Relaxed structures: PtIn2

In PtIn2, a fraction x of the In atoms was replaced by Ga. Every composition used one cell of 12 atoms with 8 of these sites, and the atoms and the lattice relaxed.

PtIn2 (Fm-3m), relaxed in r2SCAN (VASP):
{"group": "Fm-3m", "cell": {"a": 6.409}, "sites": [["In", "8c", 0.25, 0.25, 0.25], ["Pt", "4a", 0, 0, 0]]}

PtIn2 (Fm-3m), relaxed in N12 (VASP):
{"group": "Fm-3m", "cell": {"a": 6.385}, "sites": [["In", "8c", 0.25, 0.25, 0.25], ["Pt", "4a", 0, 0, 0]]}

Pt2In3Ga (Pn-3m), relaxed in PBEsol (GPAW):
{"group": "Pn-3m", "origin": 2, "cell": {"a": 6.265}, "sites": [["Ga", "2a", 0.25, 0.25, 0.25], ["In", "6d", 0.25, 0.25, 0.75], ["Pt", "4b", 0, 0, 0]]}

Pt2In3Ga (Pn-3m), relaxed in N12 (VASP):
{"group": "Pn-3m", "origin": 2, "cell": {"a": 6.285}, "sites": [["Ga", "2a", 0.25, 0.25, 0.25], ["In", "6d", 0.25, 0.25, 0.75], ["Pt", "4b", 0, 0, 0]]}

PtInGa (F-43m), relaxed in r2SCAN (VASP):
{"group": "F-43m", "cell": {"a": 6.196}, "sites": [["Ga", "4c", 0.25, 0.25, 0.25], ["In", "4d", 0.25, 0.25, 0.75], ["Pt", "4a", 0, 0, 0]]}

PtInGa (F-43m), relaxed in N12 (VASP):
{"group": "F-43m", "cell": {"a": 6.172}, "sites": [["Ga", "4c", 0.25, 0.25, 0.25], ["In", "4d", 0.25, 0.25, 0.75], ["Pt", "4a", 0, 0, 0]]}

Pt2InGa3 (Pn-3m), relaxed in PBEsol (GPAW):
{"group": "Pn-3m", "origin": 2, "cell": {"a": 6.052}, "sites": [["Ga", "6d", 0.25, 0.25, 0.75], ["In", "2a", 0.25, 0.25, 0.25], ["Pt", "4c", 0, 0, 0.5]]}

Pt2InGa3 (Pn-3m), relaxed in N12 (VASP):
{"group": "Pn-3m", "origin": 2, "cell": {"a": 6.052}, "sites": [["Ga", "6d", 0.25, 0.25, 0.75], ["In", "2a", 0.25, 0.25, 0.25], ["Pt", "4c", 0, 0, 0.5]]}

PtGa2 (Fm-3m), relaxed in r2SCAN (VASP):
{"group": "Fm-3m", "cell": {"a": 5.932}, "sites": [["Ga", "8c", 0.25, 0.25, 0.25], ["Pt", "4a", 0, 0, 0]]}

PtGa2 (Fm-3m), relaxed in N12 (VASP):
{"group": "Fm-3m", "cell": {"a": 5.917}, "sites": [["Ga", "8c", 0.25, 0.25, 0.25], ["Pt", "4a", 0, 0, 0]]}
